Fe3Co3NiPt (C2/m)

This crystal was built from Fe3Co3Pd2 (Fmmm; itself made from Fe5Co3 by substitution) by replacing Pd by Ni, then replacing 50% of the Ni by Pt in an ordered pattern.

Structure relaxed by PBEsol in our DFT code. Relaxed separately: the hybrid HSE06 (our DFT code) and the machine-learned potential MACE-MPA-0.

Computing times, on virtual CPUs of a shared AMD EPYC server
Method | k-points | One run
PBEsol (our DFT code) | 9×9×9 | 1.9 min on 2 CPUs
r2SCAN (Quantum ESPRESSO) | 9×9×9 | not given
HSE06 (our DFT code) | 7×7×7 | 1.7 min on 12 CPUs
MACE-MPA-0 | n/a | under 1 s on 1 CPU
PBEsol+DMFT (w2dynamics) | 8×8×8 | not given
One run is the wall time to compute the 8-atom cell from scratch, at fixed geometry with those k-points, plus any analysis of its bands, orbitals and charges, which differs between methods. DMFT's k-points and times are for primitive cells, which can have fewer atoms, and one run covers its bands and all the iterations of its loop.

HSE06 tends to make a metal's bands too wide and its moments too large, so a GGA is often nearer to measurement. The spins were started parallel, and another order may lie lower. A review of the runs doubts the bulk modulus from HSE06 (our DFT code), as this method may have relaxed the cell to another structure than the given one.

data_Fe3Co3NiPt
_symmetry_space_group_name_H-M 'C2/m'
_symmetry_Int_Tables_number 12
_cell_length_a 7.119
_cell_length_b 7.171
_cell_length_c 5.05
_cell_angle_alpha 90
_cell_angle_beta 134.72
_cell_angle_gamma 90
loop_
_atom_site_label
_atom_site_fract_x
_atom_site_fract_y
_atom_site_fract_z
Fe1 0 0 0
Fe2 0.25 0.25 0.5
Co1 0.25 0.25 0
Co2 0 0.5 0
Pt1 0 0.5 0.5
Ni1 0 0 0.5

At 0 K, PBEsol finds no imaginary vibration at the zone centre. Its PBEsol energy of mixing from Fe3Co3Ni2 and Fe3Co3Pt2 in the Fmmm structure is +16 meV/atom.

Property | Method and value
Formation energy (eV/atom) | PBEsol gives −0.027, HSE06 gives −0.298, MACE-MPA-0 gives −0.043
Spin moment per atom (μB) | PBEsol gives 1.71, HSE06 gives 2.08
Volume per atom (Å³) | PBEsol gives 11.45, HSE06 gives 12.67, MACE-MPA-0 gives 12.14
Bulk modulus (GPa) | PBEsol gives 219, HSE06 gives 156, MACE-MPA-0 gives 189

It has no band gap in PBEsol, and the states at the Fermi level are mainly Co d and Fe d. It has none in HSE06 either. r2SCAN in our DFT code has no result, as it relaxes the crystal to another structure. Dynamical mean-field theory (PBEsol+DMFT in w2dynamics; U = 7.3 eV and J = 0.88 eV on Co d; U = 6.6 eV and J = 0.82 eV on Fe d; U = 8.5 eV and J = 0.93 eV on Ni d) describes the paramagnet at 600 K. Such results depend on U and J. The paramagnet is a bad metal, in which d electrons of Fe scatter too strongly to form quasiparticles, so it has no mass enhancement. It has unscreened d moments of up to 2.1 μB.